Relaxed structures: Ba3Fe2BiO9

One point defect at a time was put into Ba3Fe2BiO9: Fe vacancy; Bi-on-Fe antisite; Ba vacancy (site 1 of 2). The perfect cell has 30 atoms. Its lattice was held, and the atoms relaxed.

Ba3Fe2BiO9 (P-3m1), spin-polarized, relaxed in r2SCAN:
{"group": "P-3m1", "cell": {"a": 5.745, "c": 7.061}, "sites": [["Ba", "1a", 0, 0, 0], ["Ba", "2d", "1/3", "2/3", 0.6735], ["Bi", "1b", 0, 0, 0.5], ["Fe", "2d", "1/3", "2/3", 0.1537], ["O", "3e", 0, 0.5, 0], ["O", "6i", 0.172, 0.3439, 0.3255]]}

Ba3Fe2BiO9 (P-3m1), spin-polarized, relaxed in PBEsol:
{"group": "P-3m1", "cell": {"a": 5.701, "c": 7.077}, "sites": [["Ba", "1a", 0, 0, 0], ["Ba", "2d", "1/3", "2/3", 0.6837], ["Bi", "1b", 0, 0, 0.5], ["Fe", "2d", "1/3", "2/3", 0.157], ["O", "3e", 0, 0.5, 0], ["O", "6i", 0.1791, 0.3582, 0.31]]}

A neutral Fe vacancy in Ba3Fe2BiO9 (P-3m1), 30-atom cell, spin-polarized, relaxed in r2SCAN:
29
Lattice="5.745 0 0 -2.8725 4.9753 0 0 0 14.1211" pbc="T T T"
Fe 2.872 1.658 1.059
O 1.514 0.874 2.151
O 4.231 0.874 2.151
O 2.872 3.227 2.151
Ba 0 3.317 2.36
Bi 0 0 3.427
O 0 1.661 4.592
O -1.434 4.145 4.592
O 1.434 4.145 4.592
Ba 2.872 1.658 4.87
Ba 0 0 6.981
O 2.872 0.195 7.288
O 1.605 2.39 7.288
O 4.14 2.39 7.288
Fe 2.872 1.658 8.17
Ba 0 3.317 9.271
O 1.487 0.858 9.481
O 4.258 0.858 9.481
O 2.872 3.259 9.481
Bi 0 0 10.611
Ba 2.872 1.658 11.79
O 0 1.73 11.887
O -1.374 4.11 11.887
O 1.374 4.11 11.887
Fe 0 3.317 13.01
Ba 0 0 14.087
O 2.872 0.004 14.091
O 1.44 2.486 14.091
O 4.305 2.486 14.091

A neutral Fe vacancy in Ba3Fe2BiO9 (P-3m1), 30-atom cell, spin-polarized, relaxed in PBEsol:
29
Lattice="5.701 0 0 -2.8505 4.9372 0 0 0 14.1533" pbc="T T T"
Fe 2.85 1.646 1.113
O 1.517 0.876 2.089
O 4.184 0.876 2.089
O 2.85 3.186 2.089
Ba 0 3.291 2.402
Bi 0 0 3.511
O 0 1.695 4.579
O -1.382 4.09 4.579
O 1.382 4.09 4.579
Ba 2.85 1.646 4.935
Ba 0 0 7.003
O 2.85 0.179 7.315
O 1.58 2.379 7.315
O 4.121 2.379 7.315
Fe 2.85 1.646 8.196
Ba 0 3.291 9.308
O 1.49 0.86 9.499
O 4.211 0.86 9.499
O 2.85 3.217 9.499
Bi 0 0 10.641
Ba 2.85 1.646 11.837
O 0 1.743 11.929
O -1.341 4.065 11.929
O 1.341 4.065 11.929
Fe 0 3.291 13.082
Ba 0 0 14.108
O -1.398 2.484 14.091
O 1.398 2.484 14.091
O 0 4.906 14.091

A neutral Bi-on-Fe antisite in Ba3Fe2BiO9 (P-3m1), 30-atom cell, spin-polarized, relaxed in PBEsol:
30
Lattice="5.701 0 0 -2.8505 4.9372 0 0 0 14.1533" pbc="T T T"
Fe 2.85 1.646 1.02
O 1.544 0.891 2.15
O 4.157 0.891 2.15
O 2.85 3.155 2.15
Ba 0 3.291 2.157
Bi 0 0 3.362
O 0 1.638 4.703
Ba 2.85 1.646 4.65
O -1.432 4.118 4.703
O 1.432 4.118 4.703
Bi 0 3.291 6.003
Ba 0 0 7.174
O 2.85 0.129 7.23
O 1.537 2.404 7.23
O 4.164 2.404 7.23
Fe 2.85 1.646 8.318
O 1.536 0.887 9.382
O 4.165 0.887 9.382
O 2.85 3.164 9.382
Ba 0 3.291 9.526
Bi 0 0 10.684
Ba 2.85 1.646 11.901
O 0 1.786 11.957
O -1.304 4.044 11.957
O 1.304 4.044 11.957
Fe 0 3.291 13.06
Ba 0 0 14.109
O -1.42 2.472 14.124
O 1.42 2.472 14.124
O 0 4.931 14.124

A neutral Ba vacancy (site 1 of 2) in Ba3Fe2BiO9 (P-3m1), 30-atom cell, spin-polarized, relaxed in r2SCAN (doubtful: the cell, or its vacuum, may be too small for this result):
{"group": "P-3m1", "cell": {"a": 5.745, "c": 14.121}, "sites": [["Ba", "1b", 0, 0, 0.5], ["Ba", "2d", "1/3", "2/3", 0.1539], ["Ba", "2d", "1/3", "2/3", 0.6598], ["Bi", "2c", 0, 0, 0.2344], ["Fe", "2d", "1/3", "2/3", 0.417], ["Fe", "2d", "1/3", "2/3", 0.9242], ["O", "3e", 0, 0.5, 0], ["O", "3f", 0, 0.5, 0.5], ["O", "6i", 0.1812, 0.3624, 0.3441], ["O", "6i", 0.1843, 0.3686, 0.8411]]}

A neutral Ba vacancy (site 1 of 2) in Ba3Fe2BiO9 (P-3m1), 30-atom cell, spin-polarized, relaxed in PBEsol (doubtful: the cell, or its vacuum, may be too small for this result):
{"group": "P-3m1", "cell": {"a": 5.701, "c": 14.153}, "sites": [["Ba", "1b", 0, 0, 0.5], ["Ba", "2d", "1/3", "2/3", 0.1497], ["Ba", "2d", "1/3", "2/3", 0.6582], ["Bi", "2c", 0, 0, 0.2345], ["Fe", "2d", "1/3", "2/3", 0.4172], ["Fe", "2d", "1/3", "2/3", 0.9246], ["O", "3e", 0, 0.5, 0], ["O", "3f", 0, 0.5, 0.5], ["O", "6i", 0.1809, 0.3618, 0.3458], ["O", "6i", 0.1862, 0.3724, 0.8435]]}
